Crystal record: PdGe3P4 (I-42m)

This crystal was derived from PdSi3P4 (I-42m) by replacing Si by Ge.

How was it computed?
r2SCAN: meta-GGA DFT (VASP), gave the structure
SevenNet-l3i5: machine-learned potential, relaxed for itself

Computing times, on virtual CPUs of a shared Intel Xeon server
Method | k-points | One run
r2SCAN (VASP) | 10×10×10 | 2.9 min on 6 CPUs
SCAN (VASP) | 10×10×10 | 8 min on 2 CPUs
SevenNet-l3i5 | n/a | under 1 s on 1 CPU
One run is the wall time to compute the 8-atom cell from scratch, at fixed geometry with those k-points, plus any analysis of its bands, orbitals and charges, which differs between methods.

The formation energy's elemental references include orthorhombic P. The density of states is a broadened average over interpolated bands, and can be 20% or more from the value at the Fermi level itself.

Where are the atoms?
Tetragonal, I-42m (No. 121), with a = 5.430 Å, c = 10.828 Å
Ge 2b (0, 0, 1/2), 4d (0, 1/2, 1/4)
P 8i (0.247, 0.247, 0.1203)
Pd 2a (0, 0, 0)

What does the calculation predict?
Property | Method and value
Formation energy (eV/atom) | r2SCAN gives −0.117, SevenNet-l3i5 gives −0.118
Volume per atom (Å³) | r2SCAN gives 19.95, SevenNet-l3i5 gives 20.80
Bulk modulus (GPa) | SevenNet-l3i5 gives 79
Density of states at E_F (states/eV per atom) | r2SCAN gives 0.03

It has no band gap in r2SCAN, and the states at the Fermi level are mainly P p and Pd d.

What is known of its stability?
At 0 K, SevenNet-l3i5 finds no imaginary vibration in a supercell of 64 atoms.